Relaxed structures: Zr2Zn3Al3

Biaxial strain was applied to Zr2Zn3Al3 in the (100) plane. Positive strain is tensile. The atoms and the rest of the lattice relaxed, so that the only stress is the imposed one.

Zr2Zn3Al3 (Pmmm), relaxed in PBEsol (VASP):
{"group": "Pmmm", "cell": {"a": 4.032, "b": 4.053, "c": 8.005}, "sites": [["Al", "1b", 0.5, 0, 0], ["Al", "1d", 0.5, 0, 0.5], ["Al", "1g", 0, 0.5, 0.5], ["Zn", "1e", 0, 0.5, 0], ["Zn", "2t", 0.5, 0.5, 0.2474], ["Zr", "2q", 0, 0, 0.2513]]}

Zr2Zn3Al3 (Pmmm), relaxed in GAM (VASP):
{"group": "Pmmm", "cell": {"a": 4.059, "b": 4.104, "c": 8.057}, "sites": [["Al", "1b", 0.5, 0, 0], ["Al", "1d", 0.5, 0, 0.5], ["Al", "1g", 0, 0.5, 0.5], ["Zn", "1e", 0, 0.5, 0], ["Zn", "2t", 0.5, 0.5, 0.249], ["Zr", "2q", 0, 0, 0.2529]]}

Zr2Zn3Al3 (Pmmm), -1.5% biaxial strain in the (100) plane, relaxed in r2SCAN (VASP):
{"group": "Pmmm", "cell": {"a": 4.016, "b": 4.086, "c": 7.924}, "sites": [["Al", "1d", 0.5, 0, 0.5], ["Al", "1e", 0, 0.5, 0], ["Al", "1g", 0, 0.5, 0.5], ["Zn", "1b", 0.5, 0, 0], ["Zn", "2t", 0.5, 0.5, 0.2484], ["Zr", "2q", 0, 0, 0.2513]]}

Zr2Zn3Al3 (Pmmm), -1.5% biaxial strain in the (100) plane, relaxed in PBEsol (VASP):
{"group": "Pmmm", "cell": {"a": 3.992, "b": 4.069, "c": 7.885}, "sites": [["Al", "1d", 0.5, 0, 0.5], ["Al", "1e", 0, 0.5, 0], ["Al", "1g", 0, 0.5, 0.5], ["Zn", "1b", 0.5, 0, 0], ["Zn", "2t", 0.5, 0.5, 0.2479], ["Zr", "2q", 0, 0, 0.2511]]}

Zr2Zn3Al3 (Pmmm), -1.5% biaxial strain in the (100) plane, relaxed in GAM (VASP):
{"group": "Pmmm", "cell": {"a": 4.043, "b": 4.099, "c": 7.936}, "sites": [["Al", "1d", 0.5, 0, 0.5], ["Al", "1e", 0, 0.5, 0], ["Al", "1g", 0, 0.5, 0.5], ["Zn", "1b", 0.5, 0, 0], ["Zn", "2t", 0.5, 0.5, 0.2489], ["Zr", "2q", 0, 0, 0.2527]]}

Zr2Zn3Al3 (Pmmm), -0.75% biaxial strain in the (100) plane, relaxed in r2SCAN (VASP):
{"group": "Pmmm", "cell": {"a": 4.046, "b": 4.068, "c": 7.984}, "sites": [["Al", "1d", 0.5, 0, 0.5], ["Al", "1e", 0, 0.5, 0], ["Al", "1g", 0, 0.5, 0.5], ["Zn", "1b", 0.5, 0, 0], ["Zn", "2t", 0.5, 0.5, 0.248], ["Zr", "2q", 0, 0, 0.2514]]}

Zr2Zn3Al3 (Pmmm), -0.75% biaxial strain in the (100) plane, relaxed in PBEsol (VASP):
{"group": "Pmmm", "cell": {"a": 4.022, "b": 4.05, "c": 7.945}, "sites": [["Al", "1d", 0.5, 0, 0.5], ["Al", "1e", 0, 0.5, 0], ["Al", "1g", 0, 0.5, 0.5], ["Zn", "1b", 0.5, 0, 0], ["Zn", "2t", 0.5, 0.5, 0.2477], ["Zr", "2q", 0, 0, 0.2512]]}

Zr2Zn3Al3 (Pmmm), -0.75% biaxial strain in the (100) plane, relaxed in GAM (VASP):
{"group": "Pmmm", "cell": {"a": 4.074, "b": 4.079, "c": 7.996}, "sites": [["Al", "1d", 0.5, 0, 0.5], ["Al", "1e", 0, 0.5, 0], ["Al", "1g", 0, 0.5, 0.5], ["Zn", "1b", 0.5, 0, 0], ["Zn", "2t", 0.5, 0.5, 0.249], ["Zr", "2q", 0, 0, 0.2528]]}

Zr2Zn3Al3 (Pmmm), +0.75% biaxial strain in the (100) plane, relaxed in r2SCAN (VASP):
{"group": "Pmmm", "cell": {"a": 4.033, "b": 4.107, "c": 8.105}, "sites": [["Al", "1b", 0.5, 0, 0], ["Al", "1d", 0.5, 0, 0.5], ["Al", "1g", 0, 0.5, 0.5], ["Zn", "1e", 0, 0.5, 0], ["Zn", "2t", 0.5, 0.5, 0.2478], ["Zr", "2q", 0, 0, 0.2517]]}

Zr2Zn3Al3 (Pmmm), +0.75% biaxial strain in the (100) plane, relaxed in PBEsol (VASP):
{"group": "Pmmm", "cell": {"a": 4.013, "b": 4.083, "c": 8.065}, "sites": [["Al", "1b", 0.5, 0, 0], ["Al", "1d", 0.5, 0, 0.5], ["Al", "1g", 0, 0.5, 0.5], ["Zn", "1e", 0, 0.5, 0], ["Zn", "2t", 0.5, 0.5, 0.2471], ["Zr", "2q", 0, 0, 0.2515]]}

Zr2Zn3Al3 (Pmmm), +0.75% biaxial strain in the (100) plane, relaxed in GAM (VASP):
{"group": "Pmmm", "cell": {"a": 4.038, "b": 4.135, "c": 8.117}, "sites": [["Al", "1b", 0.5, 0, 0], ["Al", "1d", 0.5, 0, 0.5], ["Al", "1g", 0, 0.5, 0.5], ["Zn", "1e", 0, 0.5, 0], ["Zn", "2t", 0.5, 0.5, 0.2491], ["Zr", "2q", 0, 0, 0.253]]}

Zr2Zn3Al3 (Pmmm), +1.5% biaxial strain in the (100) plane, relaxed in r2SCAN (VASP):
{"group": "Pmmm", "cell": {"a": 4.015, "b": 4.138, "c": 8.165}, "sites": [["Al", "1b", 0.5, 0, 0], ["Al", "1d", 0.5, 0, 0.5], ["Al", "1g", 0, 0.5, 0.5], ["Zn", "1e", 0, 0.5, 0], ["Zn", "2t", 0.5, 0.5, 0.2477], ["Zr", "2q", 0, 0, 0.2518]]}

Zr2Zn3Al3 (Pmmm), +1.5% biaxial strain in the (100) plane, relaxed in PBEsol (VASP):
{"group": "Pmmm", "cell": {"a": 3.995, "b": 4.113, "c": 8.125}, "sites": [["Al", "1b", 0.5, 0, 0], ["Al", "1d", 0.5, 0, 0.5], ["Al", "1g", 0, 0.5, 0.5], ["Zn", "1e", 0, 0.5, 0], ["Zn", "2t", 0.5, 0.5, 0.2469], ["Zr", "2q", 0, 0, 0.2516]]}

Zr2Zn3Al3 (Pmmm), +1.5% biaxial strain in the (100) plane, relaxed in GAM (VASP):
{"group": "Pmmm", "cell": {"a": 4.017, "b": 4.166, "c": 8.178}, "sites": [["Al", "1b", 0.5, 0, 0], ["Al", "1d", 0.5, 0, 0.5], ["Al", "1g", 0, 0.5, 0.5], ["Zn", "1e", 0, 0.5, 0], ["Zn", "2t", 0.5, 0.5, 0.2491], ["Zr", "2q", 0, 0, 0.2531]]}

Zr2Zn3Al3 (Pmmm), +1.5% biaxial strain in the (100) plane, other dimensions held, relaxed in r2SCAN (VASP):
{"group": "Pmmm", "cell": {"a": 4.051, "b": 4.138, "c": 8.165}, "sites": [["Al", "1b", 0.5, 0, 0], ["Al", "1d", 0.5, 0, 0.5], ["Al", "1g", 0, 0.5, 0.5], ["Zn", "1e", 0, 0.5, 0], ["Zn", "2t", 0.5, 0.5, 0.2478], ["Zr", "2q", 0, 0, 0.2518]]}

Zr2Zn3Al3 (Pmmm), +1.5% biaxial strain in the (100) plane, other dimensions held, relaxed in PBEsol (VASP):
{"group": "Pmmm", "cell": {"a": 4.032, "b": 4.113, "c": 8.125}, "sites": [["Al", "1b", 0.5, 0, 0], ["Al", "1d", 0.5, 0, 0.5], ["Al", "1g", 0, 0.5, 0.5], ["Zn", "1e", 0, 0.5, 0], ["Zn", "2t", 0.5, 0.5, 0.2469], ["Zr", "2q", 0, 0, 0.2515]]}

Zr2Zn3Al3 (Pmmm), +1.5% biaxial strain in the (100) plane, other dimensions held, relaxed in GAM (VASP):
{"group": "Pmmm", "cell": {"a": 4.059, "b": 4.166, "c": 8.178}, "sites": [["Al", "1b", 0.5, 0, 0], ["Al", "1d", 0.5, 0, 0.5], ["Al", "1g", 0, 0.5, 0.5], ["Zn", "1e", 0, 0.5, 0], ["Zn", "2t", 0.5, 0.5, 0.2492], ["Zr", "2q", 0, 0, 0.2532]]}
